Relaxed structures: Pb2ZrNbO6

The crystal structure of Pb2ZrNbO6 was changed from Fm-3m to P4mm or R3m. The composition was held, and the atoms and the lattice relaxed within each structure's symmetry.

Pb2ZrNbO6 (P4mm), unstable to distortion according to a learned potential, relaxed in PBE (GPAW):
{"group": "P4mm", "cell": {"a": 5.823, "c": 4.27}, "sites": [["Nb", "1a", 0, 0, 0.5411], ["O", "1a", 0, 0, 0.1141], ["O", "1b", 0.5, 0.5, 0.0998], ["O", "4d", 0.2429, 0.2429, 0.6344], ["Pb", "2c", 0, 0.5, 0.9899], ["Zr", "1b", 0.5, 0.5, 0.5666]]}

Pb2ZrNbO6 (R3m), relaxed in PBE (GPAW):
{"group": "R3m", "cell": {"a": 5.836, "c": 14.488}, "sites": [["Nb", "3a", 0, 0, 0.4939], ["O", "9b", 0.0002, 0.5001, 0.7522], ["O", "9b", 0.0135, 0.5067, 0.2487], ["Pb", "3a", 0, 0, 0.2216], ["Pb", "3a", 0, 0, 0.721], ["Zr", "3a", 0, 0, 0.993]]}
